Relaxed structures: YScCu2O2Se2

One point defect at a time was put into YScCu2O2Se2: Se vacancy (site 1 of 2); Cu-on-Se antisite (site 2 of 2). The perfect cell has 32 atoms. Its lattice was held, and the atoms relaxed.

YScCu2O2Se2 (P4mm), relaxed in r2SCAN+rVV10:
{"group": "P4mm", "cell": {"a": 3.764, "c": 8.677}, "sites": [["Cu", "2c", 0, 0.5, 0.6265], ["O", "2c", 0, 0.5, 0.1396], ["Sc", "1a", 0, 0, 0.2461], ["Se", "1a", 0, 0, 0.819], ["Se", "1b", 0.5, 0.5, 0.4422], ["Y", "1b", 0.5, 0.5, 0.0019]]}

A neutral Se vacancy (site 1 of 2) in YScCu2O2Se2 (P4mm), 32-atom cell, relaxed in r2SCAN:
{"group": "I4mm", "cell": {"a": 7.554, "c": 17.48}, "sites": [["Cu", "8d", 0, 0.2254, 0.2012], ["Cu", "8d", 0, 0.2501, 0.6835], ["O", "8d", 0, 0.2482, 0.9308], ["O", "8d", 0, 0.2501, 0.4238], ["Sc", "8c", 0.2447, 0.2447, 0.8762], ["Se", "2a", 0, 0, 0.7781], ["Se", "4b", 0, 0.5, 0.2742], ["Se", "8c", 0.2497, 0.2497, 0.09], ["Y", "2a", 0, 0, 0.0027], ["Y", "2a", 0, 0, 0.4932], ["Y", "4b", 0, 0.5, 0.4969]]}

A neutral Se vacancy (site 1 of 2) in YScCu2O2Se2 (P4mm), 32-atom cell, relaxed in PBEsol:
{"group": "I4mm", "cell": {"a": 7.499, "c": 17.188}, "sites": [["Cu", "8d", 0, 0.2289, 0.1989], ["Cu", "8d", 0, 0.2512, 0.6839], ["O", "8d", 0, 0.2482, 0.9309], ["O", "8d", 0, 0.2499, 0.4241], ["Sc", "8c", 0.2451, 0.2451, 0.8752], ["Se", "2a", 0, 0, 0.7785], ["Se", "4b", 0, 0.5, 0.2758], ["Se", "8c", 0.2489, 0.2489, 0.0905], ["Y", "2a", 0, 0, 0.0036], ["Y", "2a", 0, 0, 0.4945], ["Y", "4b", 0, 0.5, 0.4978]]}

A neutral Se vacancy (site 1 of 2) in YScCu2O2Se2 (P4mm), 32-atom cell, relaxed in r2SCAN+rVV10:
{"group": "I4mm", "cell": {"a": 7.528, "c": 17.354}, "sites": [["Cu", "8d", 0, 0.2258, 0.2014], ["Cu", "8d", 0, 0.2506, 0.6836], ["O", "8d", 0, 0.2484, 0.9305], ["O", "8d", 0, 0.2499, 0.4238], ["Sc", "8c", 0.2451, 0.2451, 0.8753], ["Se", "2a", 0, 0, 0.7782], ["Se", "4b", 0, 0.5, 0.275], ["Se", "8c", 0.249, 0.249, 0.0902], ["Y", "2a", 0, 0, 0.0027], ["Y", "2a", 0, 0, 0.4939], ["Y", "4b", 0, 0.5, 0.4972]]}

A neutral Cu-on-Se antisite (site 2 of 2) in YScCu2O2Se2 (P4mm), 32-atom cell, spin-polarized, relaxed in r2SCAN:
{"group": "I4mm", "cell": {"a": 7.554, "c": 17.48}, "sites": [["Cu", "2a", 0, 0, 0.3414], ["Cu", "8d", 0, 0.2386, 0.4348], ["Cu", "8d", 0, 0.2487, 0.9372], ["O", "8d", 0, 0.2496, 0.6799], ["O", "8d", 0, 0.2536, 0.1806], ["Sc", "2a", 0, 0, 0.1334], ["Sc", "2a", 0, 0, 0.6273], ["Sc", "4b", 0, 0.5, 0.1269], ["Se", "2a", 0, 0, 0.8401], ["Se", "4b", 0, 0.5, 0.3437], ["Se", "8c", 0.2499, 0.2499, 0.0276], ["Y", "8c", 0.2497, 0.2497, 0.7485]]}

A neutral Cu-on-Se antisite (site 2 of 2) in YScCu2O2Se2 (P4mm), 32-atom cell, spin-polarized, relaxed in PBEsol:
{"group": "I4mm", "cell": {"a": 7.499, "c": 17.188}, "sites": [["Cu", "2a", 0, 0, 0.3395], ["Cu", "8d", 0, 0.2436, 0.4322], ["Cu", "8d", 0, 0.2494, 0.9377], ["O", "8d", 0, 0.2495, 0.68], ["O", "8d", 0, 0.2534, 0.1817], ["Sc", "2a", 0, 0, 0.135], ["Sc", "2a", 0, 0, 0.6262], ["Sc", "4b", 0, 0.5, 0.1267], ["Se", "2a", 0, 0, 0.8408], ["Se", "4b", 0, 0.5, 0.3422], ["Se", "8c", 0.2477, 0.2477, 0.5275], ["Y", "8c", 0.2488, 0.2488, 0.7504]]}

A neutral Cu-on-Se antisite (site 2 of 2) in YScCu2O2Se2 (P4mm), 32-atom cell, spin-polarized, relaxed in r2SCAN+rVV10:
{"group": "I4mm", "cell": {"a": 7.528, "c": 17.354}, "sites": [["Cu", "2a", 0, 0, 0.3409], ["Cu", "8d", 0, 0.2391, 0.4346], ["Cu", "8d", 0, 0.2489, 0.9373], ["O", "8d", 0, 0.2497, 0.6799], ["O", "8d", 0, 0.2534, 0.1805], ["Sc", "2a", 0, 0, 0.1325], ["Sc", "2a", 0, 0, 0.6266], ["Sc", "4b", 0, 0.5, 0.1263], ["Se", "2a", 0, 0, 0.8402], ["Se", "4b", 0, 0.5, 0.3434], ["Se", "8c", 0.25, 0.25, 0.5282], ["Y", "8c", 0.2498, 0.2498, 0.749]]}
